Relaxed structures: CdHgS2

A uniaxial stress strained CdHgS2 along [11-20]. Positive strain is tensile. The atoms and the rest of the lattice relaxed, so that the only stress is the imposed one.

CdHgS2 (P3m1), relaxed in LDA (SIESTA):
{"group": "P3m1", "cell": {"a": 4.103, "c": 13.378}, "sites": [["Cd", "1b", "1/3", "2/3", 0.0009], ["Cd", "1c", "2/3", "1/3", 0.2482], ["Hg", "1a", 0, 0, 0.7517], ["Hg", "1b", "1/3", "2/3", 0.4986], ["S", "1a", 0, 0, 0.9402], ["S", "1b", "1/3", "2/3", 0.1879], ["S", "1b", "1/3", "2/3", 0.6871], ["S", "1c", "2/3", "1/3", 0.4354]]}

CdHgS2 (P3m1), -2% uniaxial strain along [11-20], relaxed in PBEsol (VASP):
{"group": "Cm", "cell": {"a": 7.255, "b": 4.064, "c": 13.58, "beta": 90.03}, "sites": [["Cd", "2a", 0.1637, 0.5, 0.0008], ["Cd", "2a", 0.3376, 0, 0.2489], ["Hg", "2a", 0.1694, 0.5, 0.4998], ["Hg", "2a", 0.4954, 0.5, 0.7519], ["S", "2a", 0.1663, 0.5, 0.1871], ["S", "2a", 0.1673, 0.5, 0.6868], ["S", "2a", 0.3413, 0, 0.4353], ["S", "2a", 0.4924, 0.5, 0.9394]]}

CdHgS2 (P3m1), -2% uniaxial strain along [11-20], relaxed in LDA (SIESTA):
{"group": "Cm", "cell": {"a": 7.18, "b": 4.021, "c": 13.445, "beta": 90.05}, "sites": [["Cd", "2a", 0.1632, 0.5, 0.0014], ["Cd", "2a", 0.3372, 0, 0.2487], ["Hg", "2a", 0.1701, 0.5, 0.4993], ["Hg", "2a", 0.4956, 0.5, 0.7525], ["S", "2a", 0.1659, 0.5, 0.1872], ["S", "2a", 0.1675, 0.5, 0.6865], ["S", "2a", 0.3421, 0, 0.4348], ["S", "2a", 0.4918, 0.5, 0.9396]]}

CdHgS2 (P3m1), -1% uniaxial strain along [11-20], relaxed in PBEsol (VASP):
{"group": "Cm", "cell": {"a": 7.219, "b": 4.106, "c": 13.549, "beta": 90.01}, "sites": [["Cd", "2a", 0.1653, 0.5, 0.0005], ["Cd", "2a", 0.3352, 0, 0.2487], ["Hg", "2a", 0.1678, 0.5, 0.4994], ["Hg", "2a", 0.498, 0.5, 0.7516], ["S", "2a", 0.1663, 0.5, 0.1874], ["S", "2a", 0.1673, 0.5, 0.6871], ["S", "2a", 0.3371, 0, 0.4356], ["S", "2a", 0.4963, 0.5, 0.9397]]}

CdHgS2 (P3m1), -1% uniaxial strain along [11-20], relaxed in LDA (SIESTA):
{"group": "Cm", "cell": {"a": 7.143, "b": 4.062, "c": 13.411, "beta": 90.03}, "sites": [["Cd", "2a", 0.1648, 0.5, 0.0011], ["Cd", "2a", 0.3352, 0, 0.2484], ["Hg", "2a", 0.1685, 0.5, 0.499], ["Hg", "2a", 0.498, 0.5, 0.7521], ["S", "2a", 0.1662, 0.5, 0.1875], ["S", "2a", 0.1673, 0.5, 0.6868], ["S", "2a", 0.3378, 0, 0.4351], ["S", "2a", 0.4957, 0.5, 0.9399]]}

CdHgS2 (P3m1), +1% uniaxial strain along [11-20], relaxed in PBEsol (VASP):
{"group": "Cm", "cell": {"a": 7.146, "b": 4.189, "c": 13.486, "beta": 90.01}, "sites": [["Cd", "2a", 0.1685, 0.5, 0.2481], ["Cd", "2a", 0.3318, 0, 0], ["Hg", "2a", 0.3347, 0, 0.4987], ["Hg", "2a", 0.4981, 0.5, 0.7509], ["S", "2a", 0.1706, 0.5, 0.4362], ["S", "2a", 0.3329, 0, 0.188], ["S", "2a", 0.3339, 0, 0.6877], ["S", "2a", 0.4961, 0.5, 0.9403]]}

CdHgS2 (P3m1), +1% uniaxial strain along [11-20], relaxed in LDA (SIESTA):
{"group": "Cm", "cell": {"a": 7.068, "b": 4.144, "c": 13.344, "beta": 90.03}, "sites": [["Cd", "2a", 0.1685, 0.5, 0.2479], ["Cd", "2a", 0.3311, 0, 0.0006], ["Hg", "2a", 0.3354, 0, 0.4983], ["Hg", "2a", 0.4981, 0.5, 0.7514], ["S", "2a", 0.1714, 0.5, 0.4358], ["S", "2a", 0.3328, 0, 0.1882], ["S", "2a", 0.3341, 0, 0.6874], ["S", "2a", 0.4954, 0.5, 0.9404]]}

CdHgS2 (P3m1), +2% uniaxial strain along [11-20], relaxed in PBEsol (VASP):
{"group": "Cm", "cell": {"a": 7.108, "b": 4.23, "c": 13.456, "beta": 90.03}, "sites": [["Cd", "2a", 0.1707, 0.5, 0.2479], ["Cd", "2a", 0.3294, 0, 0.9998], ["Hg", "2a", 0.3372, 0, 0.4984], ["Hg", "2a", 0.4957, 0.5, 0.7507], ["S", "2a", 0.1756, 0.5, 0.4364], ["S", "2a", 0.3327, 0, 0.1883], ["S", "2a", 0.3341, 0, 0.688], ["S", "2a", 0.4913, 0.5, 0.9406]]}

CdHgS2 (P3m1), +2% uniaxial strain along [11-20], relaxed in LDA (SIESTA):
{"group": "Cm", "cell": {"a": 7.029, "b": 4.185, "c": 13.31, "beta": 90.07}, "sites": [["Cd", "2a", 0.1703, 0.5, 0.2477], ["Cd", "2a", 0.3286, 0, 0.0004], ["Hg", "2a", 0.3379, 0, 0.4979], ["Hg", "2a", 0.4962, 0.5, 0.751], ["S", "2a", 0.1765, 0.5, 0.4361], ["S", "2a", 0.3322, 0, 0.1885], ["S", "2a", 0.3347, 0, 0.6877], ["S", "2a", 0.4904, 0.5, 0.9407]]}

CdHgS2 (P3m1), +2% uniaxial strain along [11-20], other dimensions held, relaxed in PBEsol (VASP):
{"group": "Cm", "cell": {"a": 7.183, "b": 4.23, "c": 13.518, "beta": 90.0}, "sites": [["Cd", "2a", 0.169, 0.5, 0.2479], ["Cd", "2a", 0.3312, 0, 0.9998], ["Hg", "2a", 0.3353, 0, 0.4984], ["Hg", "2a", 0.4976, 0.5, 0.7506], ["S", "2a", 0.1718, 0.5, 0.4365], ["S", "2a", 0.3328, 0, 0.1883], ["S", "2a", 0.334, 0, 0.688], ["S", "2a", 0.4949, 0.5, 0.9406]]}

CdHgS2 (P3m1), +2% uniaxial strain along [11-20], other dimensions held, relaxed in LDA (SIESTA):
{"group": "Cm", "cell": {"a": 7.106, "b": 4.185, "c": 13.379, "beta": 90.0}, "sites": [["Cd", "2a", 0.1688, 0.5, 0.2478], ["Cd", "2a", 0.3304, 0, 0.0003], ["Hg", "2a", 0.336, 0, 0.498], ["Hg", "2a", 0.4977, 0.5, 0.7509], ["S", "2a", 0.1728, 0.5, 0.4362], ["S", "2a", 0.3326, 0, 0.1885], ["S", "2a", 0.3343, 0, 0.6877], ["S", "2a", 0.4941, 0.5, 0.9406]]}
